Relaxed structures from a DFT study of Sb on Zr's site in HfZrO4 (Cmmm)

They can include metastable forms and reference structures, such as a clean host or a free molecule. Learned potentials proposed many of the starting structures, and made any amorphous part.

A periodic cell (Hf12O48SbZr11, charge +1), relaxed in r2SCAN:
72
Lattice="6.855 -6.8707 0 -6.855 -6.8707 0 0 0 -9.7154" pbc="T T T"
Hf 0.01 -6.869 -9.706
Hf 6.848 -6.87 -9.706
O -4.731 -6.872 -9.613
O -2.121 -6.874 -9.611
O -0.009 -12.419 -8.101
Zr 0.002 -10.307 -8.099
O 3.428 -9.016 -8.099
O -3.426 -8.887 -8.101
O 0.012 -8.194 -8.101
Sb -3.427 -6.871 -8.095
Zr 3.429 -6.874 -8.101
O 0.011 -5.55 -8.101
O -3.425 -4.857 -8.101
O 3.43 -4.728 -8.099
Zr 0 -3.434 -8.099
O -0.007 -1.325 -8.1
O -4.734 -6.871 -6.585
O -2.117 -6.873 -6.585
Hf -3.427 -10.302 -6.468
O -1.349 -10.302 -6.482
O 1.351 -10.312 -6.481
Hf 0.012 -6.87 -6.491
O 2.084 -6.871 -6.483
O 4.776 -6.872 -6.483
Hf 6.848 -6.87 -6.494
Hf -3.426 -3.446 -6.469
O -1.349 -3.441 -6.482
O 1.351 -3.433 -6.482
O 0.034 -12.427 -4.869
Zr 0.001 -10.307 -4.864
O -3.427 -8.97 -4.859
O 3.429 -8.993 -4.871
O -0.032 -8.188 -4.869
Zr -3.424 -6.874 -4.852
Zr 3.43 -6.873 -4.861
O -0.033 -5.556 -4.868
O -3.426 -4.774 -4.86
O 3.43 -4.752 -4.871
Zr 0.001 -3.436 -4.864
O 0.035 -1.316 -4.87
O -1.346 -10.321 -3.242
O 1.349 -10.294 -3.242
O -4.754 -6.872 -3.242
O -2.097 -6.873 -3.243
Hf 0.008 -6.872 -3.242
O 2.08 -6.872 -3.242
O 4.778 -6.873 -3.241
Hf 6.851 -6.873 -3.242
O 1.348 -3.45 -3.242
Hf -3.425 -3.437 -3.242
O -1.346 -3.421 -3.242
Hf 3.429 -3.439 -3.241
O 0.035 -12.428 -1.615
Zr 0.002 -10.306 -1.621
O -3.425 -8.97 -1.623
O 3.427 -8.994 -1.613
O -0.032 -8.187 -1.616
Zr -3.427 -6.872 -1.637
Zr 3.429 -6.874 -1.621
O -0.033 -5.556 -1.616
O -3.424 -4.774 -1.623
O 3.429 -4.752 -1.614
Zr 0.001 -3.436 -1.62
O 0.036 -1.316 -1.615
Hf -3.426 -10.303 -0.015
O -1.348 -10.301 -0.003
O 1.351 -10.313 -0.003
O 2.082 -6.871 -0.002
O 4.776 -6.873 -0.002
Hf -3.426 -3.444 -0.013
O -1.348 -3.441 -0.003
O 1.351 -3.433 -0.003

A periodic cell (Hf12O48SbZr11, charge -1), relaxed in r2SCAN:
72
Lattice="6.855 -6.8707 0 -6.855 -6.8707 0 0 0 -9.7154" pbc="T T T"
O -1.344 -10.329 -9.71
O 1.341 -10.295 -9.708
Hf 3.426 -10.29 -9.71
O 2.087 -6.879 -9.71
O 4.768 -6.877 -9.712
O 1.341 -3.458 -9.709
Hf 3.426 -3.461 -9.707
O -1.345 -3.428 -9.709
Hf -0.007 -0.008 -9.714
O 0.012 -12.428 -8.086
Zr -0.001 -10.314 -8.088
O -3.431 -9.089 -8.088
O 3.429 -8.96 -8.087
O -0.013 -8.2 -8.088
Sb -3.43 -6.878 -8.096
Zr 3.428 -6.876 -8.088
O -0.013 -5.557 -8.087
O 3.426 -4.794 -8.086
O -3.435 -4.66 -8.09
Zr -0.002 -3.444 -8.088
O 0.008 -1.33 -8.088
O -1.343 -10.323 -6.468
O 1.341 -10.3 -6.467
Hf 3.425 -10.292 -6.469
Hf 0.008 -6.881 -6.461
O 2.09 -6.881 -6.465
O 4.766 -6.88 -6.465
O 1.34 -3.452 -6.468
Hf 3.426 -3.459 -6.465
O -1.345 -3.434 -6.467
Hf -0.007 -0.011 -6.459
O -4.834 -6.894 -6.336
O -2.014 -6.884 -6.322
O -3.431 -4.751 -4.857
O -0.037 -12.419 -4.843
Zr -0.002 -10.314 -4.847
O -3.428 -9.01 -4.848
O 3.428 -8.98 -4.832
O 0.041 -8.21 -4.837
Zr -3.425 -6.88 -4.844
Zr 3.428 -6.88 -4.843
O 0.041 -5.548 -4.841
O 3.426 -4.776 -4.836
Zr -0.003 -3.445 -4.847
O -0.041 -1.339 -4.837
O -1.348 -10.297 -3.228
O 1.345 -10.335 -3.231
O -4.796 -6.879 -3.23
O -2.061 -6.877 -3.225
Hf -0.001 -6.877 -3.23
O 2.085 -6.876 -3.23
O 4.771 -6.875 -3.229
Hf -3.429 -3.454 -3.232
O -1.348 -3.466 -3.23
O 1.345 -3.425 -3.229
Hf 3.426 -3.438 -3.229
Hf 0.001 -0.006 -3.23
O -0.035 -12.418 -1.617
Zr 0.001 -10.313 -1.613
O -3.431 -9.008 -1.606
O 3.427 -8.979 -1.632
O 0.04 -8.208 -1.621
Zr -3.43 -6.876 -1.619
Zr 3.425 -6.879 -1.616
O 0.041 -5.548 -1.618
O 3.425 -4.776 -1.625
O -3.433 -4.748 -1.606
Zr -0.002 -3.443 -1.613
O -0.037 -1.337 -1.62
O -4.832 -6.88 -0.118
O -2.02 -6.878 -0.134
Hf 0.004 -6.879 0

A periodic cell (Hf12O48SbZr11, atomic moments summing to 0.9 μB), relaxed in r2SCAN:
72
Lattice="6.855 -6.8707 0 -6.855 -6.8707 0 0 0 -9.7154" pbc="T T T"
O 0.003 -12.421 -8.099
Zr 0.002 -10.307 -8.1
O -3.426 -8.996 -8.1
O 3.429 -8.986 -8.1
O 0 -8.194 -8.1
Sb -3.425 -6.872 -8.101
Zr 3.429 -6.873 -8.099
O 0 -5.55 -8.1
O 3.429 -4.759 -8.1
O -3.426 -4.749 -8.1
Zr 0.001 -3.436 -8.1
O 0.003 -1.323 -8.099
O -1.344 -10.313 -6.48
O 1.347 -10.302 -6.479
Hf 3.429 -10.301 -6.472
O -4.781 -6.872 -6.464
O -2.07 -6.872 -6.465
Hf 0.008 -6.871 -6.482
O 2.086 -6.872 -6.479
O 4.773 -6.872 -6.48
Hf 6.852 -6.871 -6.48
O -1.344 -3.43 -6.48
O 1.347 -3.443 -6.479
Hf 3.429 -3.445 -6.472
O -0.002 -12.419 -4.86
Zr 0.001 -10.307 -4.859
O -3.425 -8.987 -4.861
O 3.429 -8.982 -4.858
O 0.003 -8.195 -4.861
Zr -3.423 -6.873 -4.85
Zr 3.431 -6.873 -4.858
O 0.003 -5.549 -4.861
O -3.424 -4.758 -4.861
O 3.43 -4.762 -4.858
Zr 0 -3.437 -4.86
O -0.001 -1.325 -4.86
Hf -3.426 -10.304 -3.242
O -1.346 -10.306 -3.241
O 1.349 -10.309 -3.243
O -4.775 -6.872 -3.244
O -2.077 -6.872 -3.24
Hf 0.004 -6.872 -3.241
O 2.083 -6.872 -3.243
O 4.776 -6.872 -3.241
Hf -3.426 -3.441 -3.242
O -1.346 -3.437 -3.241
O 1.349 -3.436 -3.243
Hf -0.001 -0.001 -3.242
O 0 -12.42 -1.623
Zr 0.003 -10.307 -1.623
O -3.428 -8.987 -1.623
O 3.428 -8.982 -1.626
O 0.005 -8.195 -1.623
Zr -3.429 -6.872 -1.634
Zr 3.427 -6.873 -1.625
O 0.005 -5.548 -1.624
O -3.427 -4.758 -1.623
O 3.428 -4.763 -1.626
Zr 0.002 -3.436 -1.624
O 0 -1.324 -1.623
O -1.344 -10.313 -0.005
O 1.347 -10.302 -0.004
Hf 3.429 -10.301 -0.012
O -4.782 -6.872 -0.019
O -2.07 -6.872 -0.021
Hf 0.007 -6.871 -0.004
O 2.086 -6.872 -0.004
O 4.772 -6.872 -0.005
Hf 6.85 -6.871 -0.003
O -1.344 -3.43 -0.005
O 1.347 -3.443 -0.004
Hf 3.429 -3.444 -0.012

A periodic cell (Hf24O96SbZr23, charge +1), relaxed in r2SCAN:
144
Lattice="-13.71 0 0 -6.855 -6.8707 9.7154 -6.855 6.8707 9.7154" pbc="T T T"
Hf -6.844 0 0.013
O -4.778 0 0
O -2.077 0 -0.001
Hf -0.011 0 0.013
O -11.59 0 0.103
O -8.975 -0.001 0.104
Sb -10.283 -0.001 1.621
Zr -3.427 0 1.619
O -11.591 0 3.137
O -8.974 -0.001 3.137
O -15.787 0 3.239
Hf -13.721 0 3.226
Hf -6.843 0 3.227
O -4.777 0 3.239
O -13.682 -1.318 4.845
O -6.883 -1.318 4.845
O -13.683 1.318 4.845
O -6.883 1.318 4.845
O -10.283 -2.1 4.857
O -3.428 -2.112 4.859
Zr -17.137 0 4.861
Zr -10.282 0 4.879
O -10.282 2.099 4.857
O -3.427 2.112 4.858
Hf -17.138 -3.434 6.47
O -15.057 -3.43 6.473
O -12.363 -3.44 6.481
Hf -10.282 -3.437 6.485
O -8.202 -3.44 6.481
O -5.508 -3.431 6.474
O -15.791 0 6.479
Hf -13.712 0 6.471
O -11.621 0 6.455
O -8.944 0 6.455
Hf -6.852 0 6.471
O -4.773 0 6.478
Hf -17.138 3.434 6.469
O -15.057 3.431 6.473
O -12.363 3.44 6.481
Hf -10.282 3.436 6.485
O -8.202 3.44 6.48
O -5.508 3.43 6.474
O -13.739 -5.553 8.11
O -6.827 -5.553 8.11
O -17.137 -4.772 8.097
O -10.283 -4.758 8.096
Zr -13.714 -3.433 8.097
Zr -6.851 -3.433 8.097
O -17.138 -2.123 8.107
O -10.283 -2.111 8.095
O -13.708 -1.32 8.091
O -6.857 -1.32 8.091
Zr -17.138 0 8.102
Zr -10.283 0 8.101
O -13.708 1.32 8.091
O -6.857 1.32 8.091
O -17.137 2.123 8.107
O -10.282 2.11 8.095
Zr -13.714 3.434 8.097
Zr -6.851 3.434 8.097
O -17.137 4.771 8.097
O -10.283 4.758 8.096
O -13.738 5.553 8.109
O -6.826 5.553 8.11
O -19.213 -3.44 9.719
Hf -17.137 -3.444 9.7
O -15.062 -3.439 9.719
O -12.365 -3.434 9.714
Hf -10.283 -3.435 9.719
O -8.2 -3.434 9.713
O -18.481 0 9.72
O -15.794 0 9.72
Hf -13.709 0 9.714
O -11.626 0 9.711
O -8.939 0 9.712
Hf -6.856 0 9.714
O -19.213 3.439 9.719
Hf -17.137 3.443 9.7
O -15.061 3.44 9.719
O -12.365 3.434 9.714
Hf -10.283 3.435 9.719
O -8.2 3.435 9.713
O -20.579 -5.547 11.335
O -13.697 -5.548 11.335
O -17.137 -4.852 11.335
O -10.282 -4.76 11.335
Zr -20.566 -3.43 11.335
Zr -13.709 -3.43 11.335
O -17.137 -2.149 11.335
O -10.283 -2.112 11.335
O -20.566 -1.321 11.335
O -13.709 -1.321 11.335
Zr -17.137 0 11.335
Zr -10.282 0 11.335
O -20.566 1.321 11.335
O -13.709 1.321 11.335
O -17.137 2.149 11.335
O -10.282 2.112 11.335
Zr -20.566 3.431 11.335
Zr -13.709 3.431 11.335
O -10.283 4.76 11.335
O -17.138 4.851 11.335
O -20.578 5.547 11.335
O -13.697 5.547 11.335
O -21.91 -3.434 12.956
O -19.213 -3.44 12.951
Hf -17.137 -3.444 12.97
O -15.062 -3.44 12.951
O -12.365 -3.434 12.956
Hf -10.283 -3.435 12.951
O -22.649 0 12.959
Hf -20.566 0 12.956
O -18.481 0 12.95
O -15.794 0 12.95
Hf -13.709 0 12.956
O -11.626 0 12.958
O -21.91 3.434 12.956
O -19.213 3.439 12.951
Hf -17.137 3.443 12.97
O -15.062 3.44 12.951
O -12.365 3.434 12.956
Hf -10.283 3.435 12.951
Zr -20.561 -3.433 14.572
Zr -13.714 -3.433 14.572
O -17.137 -2.123 14.563
O -10.283 -2.111 14.575
O -20.566 -1.321 14.579
O -13.708 -1.32 14.579
Zr -17.137 0 14.568
Zr -10.283 0 14.569
O -20.567 1.321 14.579
O -13.708 1.321 14.579
O -17.137 2.122 14.563
O -10.282 2.111 14.575
Zr -20.561 3.434 14.572
Zr -13.714 3.434 14.572
O -22.654 0 16.215
Hf -20.563 0 16.199
O -18.484 0 16.192
O -15.791 0 16.192
Hf -13.713 0 16.199
O -11.621 0 16.215
Zr -23.993 0 17.791
Zr -17.138 0 17.809

A periodic cell (Hf24O96SbZr23, charge -1), relaxed in r2SCAN:
144
Lattice="-13.71 0 0 -6.855 -6.8707 9.7154 -6.855 6.8707 9.7154" pbc="T T T"
O -4.763 0 0.001
O -2.089 0 0.001
Sb -10.28 -0.002 1.615
Zr -3.426 0 1.62
O -15.799 -0.001 3.238
Hf -13.709 -0.001 3.248
Hf -6.854 -0.001 3.248
O -4.763 0 3.238
O -11.681 -0.005 3.378
O -8.877 -0.002 3.393
Zr -13.715 -3.433 4.859
Zr -6.85 -3.432 4.859
O -10.283 -2.129 4.865
O -3.427 -2.112 4.854
O -13.745 -1.328 4.874
O -6.816 -1.329 4.875
Zr -10.282 0 4.875
Zr -3.426 0 4.857
O -13.743 1.328 4.873
O -6.817 1.329 4.874
O -10.284 2.129 4.864
O -3.427 2.112 4.854
Zr -13.715 3.433 4.859
Zr -6.85 3.432 4.859
Hf -17.137 -3.437 6.477
O -15.056 -3.444 6.481
O -12.364 -3.428 6.473
Hf -10.282 -3.435 6.477
O -8.201 -3.428 6.473
O -5.508 -3.444 6.481
O -15.793 0.001 6.478
Hf -13.711 0 6.484
O -11.64 0 6.524
O -8.925 0 6.524
Hf -6.853 0 6.484
O -4.771 0.001 6.478
Hf -17.137 3.437 6.477
O -15.056 3.443 6.481
O -12.364 3.427 6.473
Hf -10.283 3.434 6.477
O -8.201 3.427 6.473
O -5.508 3.443 6.481
O -13.673 -5.542 8.08
O -6.886 -5.543 8.082
O -10.282 -4.759 8.101
O -17.139 -4.743 8.09
Zr -13.705 -3.439 8.095
Zr -6.859 -3.438 8.095
O -17.137 -2.1 8.077
O -10.283 -2.115 8.103
O -13.714 -1.325 8.102
O -6.85 -1.325 8.102
Zr -17.137 0 8.092
Zr -10.283 0 8.109
O -13.714 1.325 8.103
O -6.85 1.325 8.103
O -17.137 2.101 8.077
O -10.283 2.115 8.103
Zr -13.704 3.438 8.095
Zr -6.86 3.438 8.095
O -17.139 4.742 8.089
O -10.282 4.758 8.1
O -13.672 5.542 8.08
O -6.887 5.543 8.082
O -19.224 -3.424 9.708
Hf -17.138 -3.419 9.714
O -15.051 -3.426 9.708
O -12.363 -3.438 9.721
Hf -10.282 -3.437 9.716
O -8.201 -3.438 9.72
Hf -20.561 0 9.717
O -18.484 0.001 9.711
O -15.79 0 9.711
Hf -13.713 0 9.717
O -11.634 0 9.727
O -8.931 0 9.727
O -19.224 3.424 9.708
Hf -17.138 3.42 9.713
O -15.051 3.426 9.708
O -12.363 3.438 9.721
Hf -10.282 3.437 9.716
O -8.201 3.438 9.72
O -13.729 -5.55 11.335
O -20.546 -5.55 11.335
O -10.282 -4.759 11.335
O -17.141 -4.658 11.335
Zr -20.556 -3.439 11.335
Zr -13.719 -3.439 11.334
O -17.137 -2.081 11.335
O -10.282 -2.113 11.335
O -20.559 -1.324 11.335
O -13.715 -1.324 11.335
Zr -17.137 0.001 11.335
Zr -10.282 0 11.334
O -20.56 1.324 11.335
O -13.715 1.324 11.335
O -17.137 2.084 11.335
O -10.282 2.113 11.335
Zr -20.557 3.438 11.335
Zr -13.719 3.438 11.335
O -17.141 4.661 11.333
O -10.282 4.758 11.335
O -20.548 5.549 11.334
O -13.728 5.549 11.334
O -21.911 -3.438 12.948
O -12.364 -3.438 12.948
O -22.641 0 12.943
O -11.633 0 12.943
O -21.911 3.438 12.949
O -12.364 3.437 12.948
O -19.224 -3.423 12.962
Hf -17.138 -3.418 12.955
O -15.051 -3.426 12.961
Hf -10.282 -3.437 12.953
Hf -20.561 0 12.953
O -18.484 0 12.958
O -15.79 0 12.958
Hf -13.713 0 12.953
O -19.224 3.426 12.962
Hf -17.138 3.421 12.956
O -15.051 3.427 12.961
Hf -10.282 3.437 12.953
O -17.137 -2.1 14.593
O -10.282 -2.115 14.566
O -20.56 -1.325 14.568
O -13.714 -1.325 14.568
Zr -17.137 0 14.578
Zr -10.282 0 14.56
O -20.56 1.325 14.567
O -13.714 1.325 14.567
O -17.137 2.101 14.591
O -10.282 2.115 14.566
O -22.635 0 16.148
O -11.639 0 16.146
Hf -20.562 0 16.186
O -18.481 0.001 16.192
O -15.793 0 16.193
Hf -13.711 0 16.186
Zr -23.993 0.001 17.794
Zr -17.137 -0.001 17.813
O -25.389 -0.001 19.296
O -22.589 -0.001 19.281
Hf -20.563 0 19.422
Hf -13.71 0 19.422

A periodic cell (Hf24O96SbZr23, atomic moments summing to 0.9 μB), relaxed in r2SCAN:
144
Lattice="-13.71 0 0 -6.855 -6.8707 9.7154 -6.855 6.8707 9.7154" pbc="T T T"
Hf -6.852 0 0.002
O -4.772 0 0.001
O -2.083 0 0
Hf -0.003 0 0.003
Sb -10.283 -0.001 1.621
Zr -3.427 0 1.619
O -15.792 0 3.238
Hf -13.712 0 3.235
Hf -6.851 0 3.236
O -4.772 0 3.238
O -11.632 0 3.254
O -8.932 -0.001 3.254
Zr -13.711 -3.434 4.857
Zr -6.855 -3.435 4.857
O -10.282 -2.115 4.86
O -3.427 -2.112 4.856
O -13.712 -1.322 4.858
O -6.854 -1.323 4.858
Zr -10.282 0 4.873
Zr -3.427 0 4.858
O -13.712 1.322 4.857
O -6.854 1.323 4.858
O -10.282 2.115 4.86
O -3.427 2.112 4.856
Zr -13.711 3.435 4.857
Zr -6.855 3.435 4.857
Hf -17.137 -3.437 6.473
O -15.056 -3.436 6.477
O -12.364 -3.434 6.477
Hf -10.282 -3.434 6.481
O -8.201 -3.434 6.477
O -5.508 -3.436 6.477
O -15.792 0 6.477
Hf -13.71 0 6.477
O -11.63 0 6.487
O -8.935 0 6.488
Hf -6.854 0 6.477
O -4.773 0 6.477
Hf -17.137 3.437 6.473
O -15.056 3.437 6.477
O -12.364 3.434 6.477
Hf -10.282 3.434 6.481
O -8.201 3.435 6.477
O -5.509 3.436 6.477
O -13.709 -5.548 8.096
O -6.855 -5.548 8.096
O -17.138 -4.756 8.094
O -10.283 -4.758 8.098
Zr -13.709 -3.436 8.097
Zr -6.855 -3.436 8.096
O -17.137 -2.113 8.092
O -10.283 -2.112 8.099
O -13.711 -1.323 8.097
O -6.853 -1.323 8.096
Zr -17.137 0 8.095
Zr -10.283 0 8.103
O -13.711 1.323 8.097
O -6.853 1.323 8.096
O -17.137 2.112 8.092
O -10.283 2.113 8.099
Zr -13.709 3.436 8.097
Zr -6.855 3.436 8.097
O -17.138 4.756 8.094
O -10.283 4.758 8.097
O -13.709 5.548 8.096
O -6.855 5.548 8.096
O -19.218 -3.432 9.713
Hf -17.137 -3.433 9.709
O -15.056 -3.432 9.713
O -12.364 -3.436 9.717
Hf -10.282 -3.436 9.717
O -8.2 -3.436 9.717
O -18.482 0 9.715
O -15.792 0 9.715
Hf -13.711 0 9.715
O -11.63 0 9.718
O -8.935 0 9.718
Hf -6.854 0 9.715
O -19.218 3.432 9.713
Hf -17.137 3.433 9.709
O -15.057 3.432 9.713
O -12.364 3.436 9.717
Hf -10.282 3.436 9.717
O -8.2 3.436 9.717
O -20.562 -5.547 11.334
O -13.713 -5.548 11.335
O -17.137 -4.756 11.335
O -10.282 -4.759 11.335
Zr -20.561 -3.435 11.334
Zr -13.714 -3.435 11.335
O -17.137 -2.115 11.335
O -10.283 -2.112 11.335
O -20.563 -1.322 11.334
O -13.712 -1.322 11.335
Zr -17.137 0 11.335
Zr -10.283 0 11.334
O -20.563 1.323 11.335
O -13.712 1.323 11.335
O -17.137 2.115 11.335
O -10.282 2.113 11.335
Zr -20.561 3.436 11.334
Zr -13.714 3.436 11.335
O -17.137 4.756 11.335
O -10.283 4.759 11.335
O -20.562 5.547 11.334
O -13.713 5.548 11.335
O -21.91 -3.436 12.952
O -19.218 -3.432 12.956
Hf -17.137 -3.433 12.96
O -15.056 -3.432 12.956
O -12.364 -3.436 12.952
Hf -10.283 -3.436 12.952
O -22.645 0 12.951
Hf -20.564 0 12.954
O -18.482 0 12.955
O -15.793 0 12.955
Hf -13.711 0 12.954
O -11.63 0 12.951
O -21.91 3.436 12.952
O -19.218 3.432 12.956
Hf -17.137 3.433 12.96
O -15.056 3.432 12.956
O -12.364 3.436 12.952
Hf -10.282 3.436 12.952
O -17.138 -2.113 14.577
O -10.282 -2.113 14.57
O -20.564 -1.323 14.573
O -13.711 -1.323 14.573
Zr -17.138 0 14.575
Zr -10.282 0 14.566
O -20.564 1.323 14.573
O -13.712 1.323 14.573
O -17.137 2.112 14.577
O -10.282 2.112 14.57
O -22.645 0 16.182
Hf -20.564 0 16.192
O -18.483 0 16.192
O -15.792 0 16.193
Hf -13.711 0 16.193
O -11.63 0 16.181
Zr -23.993 0 17.796
Zr -17.138 0 17.812
O -25.341 0 19.416
O -22.644 0 19.417

A periodic cell (Hf12O48SbZr11, charge +1), relaxed in HSE06:
72
Lattice="6.855 -6.8707 0 -6.855 -6.8707 0 0 0 -9.7154" pbc="T T T"
Hf 0.014 -6.872 -9.707
Hf 6.844 -6.871 -9.712
O -4.725 -6.871 -9.619
O -2.127 -6.872 -9.62
O -0.012 -12.415 -8.099
Zr 0 -10.306 -8.101
O 3.429 -9.009 -8.1
O -3.427 -8.884 -8.098
O 0.016 -8.201 -8.099
Sb -3.424 -6.874 -8.107
Zr 3.428 -6.873 -8.098
O 0.014 -5.542 -8.1
O -3.426 -4.861 -8.099
O 3.429 -4.736 -8.1
Zr 0.002 -3.434 -8.1
O -0.011 -1.328 -8.099
O -4.72 -6.871 -6.584
O -2.132 -6.871 -6.582
Hf -3.425 -10.304 -6.469
O -1.335 -10.302 -6.48
O 1.338 -10.314 -6.481
Hf 0.014 -6.872 -6.492
O 2.096 -6.872 -6.482
O 4.762 -6.873 -6.483
Hf 6.844 -6.871 -6.488
Hf -3.426 -3.442 -6.466
O -1.335 -3.442 -6.48
O 1.338 -3.432 -6.48
O 0.032 -12.419 -4.868
Zr 0.001 -10.306 -4.86
O -3.427 -8.962 -4.861
O 3.429 -8.985 -4.869
O -0.029 -8.194 -4.869
Zr 3.43 -6.873 -4.864
O -0.03 -5.55 -4.869
O -3.426 -4.783 -4.86
O 3.43 -4.758 -4.87
Zr 0.002 -3.436 -4.861
O 0.033 -1.324 -4.867
Zr -3.425 -6.874 -4.838
O -1.335 -10.322 -3.242
O 1.338 -10.292 -3.242
O -4.747 -6.872 -3.241
O -2.105 -6.872 -3.241
Hf 0.01 -6.873 -3.24
O 2.095 -6.871 -3.243
O 4.763 -6.872 -3.242
Hf 6.848 -6.872 -3.241
O 1.338 -3.453 -3.242
Hf -3.426 -3.437 -3.241
O -1.335 -3.421 -3.242
Hf 3.429 -3.437 -3.24
O 0.031 -12.419 -1.617
Zr 0.001 -10.306 -1.621
O -3.426 -8.962 -1.625
O 3.428 -8.985 -1.614
O -0.027 -8.195 -1.616
Zr -3.426 -6.874 -1.642
Zr 3.429 -6.873 -1.621
O -0.028 -5.549 -1.616
O -3.425 -4.784 -1.625
O 3.429 -4.758 -1.613
Zr 0.002 -3.437 -1.622
O 0.031 -1.325 -1.617
Hf -3.425 -10.3 -0.015
O -1.336 -10.303 -0.004
O 1.339 -10.314 -0.003
O 2.098 -6.872 0
O 4.76 -6.873 0
Hf -3.426 -3.444 -0.018
O -1.335 -3.441 -0.003
O 1.339 -3.432 -0.004

A periodic cell (Hf12O48SbZr11, net moment 1 μB), relaxed in HSE06:
72
Lattice="6.855 -6.8707 0 -6.855 -6.8707 0 0 0 -9.7154" pbc="T T T"
O 0.003 -12.414 -8.099
Zr 0.002 -10.307 -8.1
O -3.426 -8.989 -8.1
O 3.429 -8.979 -8.1
O 0 -8.2 -8.1
Sb -3.425 -6.872 -8.101
Zr 3.429 -6.873 -8.099
O 0 -5.543 -8.1
O -3.426 -4.756 -8.1
O 3.429 -4.766 -8.1
Zr 0.001 -3.436 -8.1
O 0.003 -1.329 -8.099
O -1.331 -10.313 -6.479
O 1.334 -10.302 -6.479
Hf 3.429 -10.301 -6.472
O -4.768 -6.872 -6.464
O -2.082 -6.872 -6.465
Hf 0.008 -6.871 -6.482
O 2.099 -6.872 -6.479
O 4.76 -6.872 -6.48
Hf 6.852 -6.871 -6.48
O -1.332 -3.43 -6.479
O 1.335 -3.443 -6.479
Hf 3.429 -3.445 -6.472
O -0.002 -12.412 -4.86
Zr 0.001 -10.307 -4.859
O -3.425 -8.98 -4.861
O 3.429 -8.975 -4.858
O 0.003 -8.201 -4.861
Zr -3.423 -6.873 -4.85
Zr 3.431 -6.873 -4.858
O 0.003 -5.542 -4.861
O -3.424 -4.765 -4.861
O 3.43 -4.769 -4.858
Zr 0 -3.437 -4.86
O -0.001 -1.332 -4.86
Hf -3.426 -10.304 -3.242
O -1.334 -10.306 -3.241
O 1.337 -10.309 -3.243
O -4.763 -6.872 -3.244
O -2.089 -6.872 -3.24
Hf 0.004 -6.872 -3.241
O 2.095 -6.872 -3.243
O 4.763 -6.872 -3.241
Hf -3.426 -3.441 -3.242
O -1.334 -3.437 -3.241
O 1.337 -3.436 -3.243
Hf -0.001 -0.001 -3.242
O 0 -12.413 -1.623
Zr 0.003 -10.307 -1.623
O -3.428 -8.98 -1.623
O 3.428 -8.975 -1.626
O 0.005 -8.202 -1.623
Zr -3.429 -6.872 -1.634
Zr 3.427 -6.873 -1.625
O 0.005 -5.541 -1.624
O -3.427 -4.765 -1.623
O 3.428 -4.769 -1.626
Zr 0.002 -3.436 -1.624
O 0 -1.331 -1.623
O -1.332 -10.313 -0.005
O 1.335 -10.302 -0.004
Hf 3.429 -10.301 -0.012
O -4.77 -6.872 -0.019
O -2.083 -6.872 -0.021
Hf 0.007 -6.871 -0.004
O 2.098 -6.872 -0.004
O 4.759 -6.872 -0.005
Hf 6.85 -6.871 -0.003
O -1.331 -3.43 -0.005
O 1.335 -3.443 -0.004
Hf 3.429 -3.444 -0.012

A periodic cell (Hf12O48SbZr11, charge -1), relaxed in HSE06:
72
Lattice="6.855 -6.8707 0 -6.855 -6.8707 0 0 0 -9.7154" pbc="T T T"
O -1.331 -10.328 -9.708
O 1.328 -10.297 -9.708
Hf 3.426 -10.291 -9.706
O 2.1 -6.88 -9.709
O 4.755 -6.878 -9.71
O 1.328 -3.458 -9.707
Hf 3.426 -3.463 -9.71
O -1.332 -3.43 -9.709
O 0.012 -12.421 -8.087
Zr -0.002 -10.314 -8.087
O -3.432 -9.092 -8.091
O 3.428 -8.951 -8.087
O -0.013 -8.207 -8.088
Sb -3.428 -6.881 -8.09
Zr 3.428 -6.876 -8.086
O -0.013 -5.551 -8.088
O 3.427 -4.802 -8.087
O -3.434 -4.663 -8.09
Zr -0.002 -3.444 -8.087
O 0.008 -1.337 -8.088
O -1.332 -10.324 -6.467
O 1.328 -10.298 -6.466
Hf 3.425 -10.293 -6.471
Hf 0.002 -6.88 -6.458
O 2.099 -6.879 -6.465
O 4.757 -6.878 -6.464
O 1.328 -3.454 -6.467
Hf 3.425 -3.459 -6.468
O -1.332 -3.431 -6.467
Hf -0.002 -0.009 -6.459
O -4.824 -6.886 -6.33
O -2.025 -6.881 -6.315
O -3.43 -4.752 -4.853
O -0.039 -12.412 -4.841
Zr -0.002 -10.314 -4.848
O -3.428 -9.004 -4.849
O 3.427 -8.973 -4.834
O 0.043 -8.217 -4.837
Zr -3.427 -6.878 -4.85
Zr 3.428 -6.878 -4.844
O 0.043 -5.539 -4.839
O 3.426 -4.783 -4.837
Zr -0.002 -3.443 -4.848
O -0.043 -1.345 -4.838
O -1.335 -10.295 -3.23
O 1.332 -10.336 -3.23
O -4.781 -6.877 -3.232
O -2.076 -6.876 -3.229
Hf -0.003 -6.878 -3.23
O 2.097 -6.877 -3.231
O 4.758 -6.876 -3.23
O -1.335 -3.466 -3.229
Hf -3.429 -3.449 -3.23
O 1.332 -3.423 -3.231
Hf 3.426 -3.44 -3.229
Hf 0.003 -0.007 -3.229
O -0.036 -12.412 -1.618
Zr -0.002 -10.314 -1.612
O -3.431 -9.004 -1.609
O 3.426 -8.973 -1.627
O 0.042 -8.217 -1.622
Zr -3.43 -6.879 -1.619
Zr 3.426 -6.879 -1.617
O 0.041 -5.541 -1.62
O -3.432 -4.753 -1.606
O 3.426 -4.786 -1.625
Zr 0.001 -3.444 -1.612
O -0.038 -1.345 -1.619
O -4.82 -6.881 -0.122
O -2.031 -6.88 -0.14
Hf 0.004 -6.879 -0.002
Hf -0.005 -0.008 0.001
